Relaxed structures: Fe3MnPtNi

Films of Fe3MnPtNi with (110) faces were cut to different thicknesses. Each has the bulk's composition, and bare surfaces. The in-plane lattice was held at the bulk's, and all atoms relaxed.

The (110) surface of Fe3MnPtNi (P4mm), 3.6 Å film, spin-polarized, relaxed in PBEsol (VASP):
12
Lattice="10.63 0 0 0 3.6195 0 0 0 14.8091" pbc="T T F"
Pt 1.658 0 6.414
Mn 5.39 0 6.456
Fe 10.498 1.81 6.491
Ni 8.892 0 6.58
Fe 3.514 1.81 6.612
Fe 7.254 1.81 6.589
Fe 3.514 0 8.198
Fe 7.254 0 8.221
Ni 8.892 1.81 8.229
Fe 10.498 0 8.319
Pt 1.658 1.81 8.395
Mn 5.39 1.81 8.353

The (110) surface of Fe3MnPtNi (P4mm), 5.4 Å film, spin-polarized, relaxed in PBEsol (VASP):
18
Lattice="10.63 0 0 0 3.6195 0 0 0 16.6183" pbc="T T F"
Mn 5.409 0 6.345
Pt 1.71 0 6.356
Fe 3.557 1.81 6.536
Fe 7.282 1.81 6.484
Fe 10.442 1.81 6.463
Ni 8.812 0 6.629
Fe 3.617 0 8.309
Fe 7.123 0 8.309
Fe 10.516 0 8.309
Pt 1.712 1.81 8.309
Mn 5.417 1.81 8.309
Ni 8.805 1.81 8.309
Ni 8.812 0 9.989
Fe 3.557 1.81 10.082
Fe 7.282 1.81 10.135
Fe 10.442 1.81 10.155
Pt 1.71 0 10.262
Mn 5.409 0 10.273
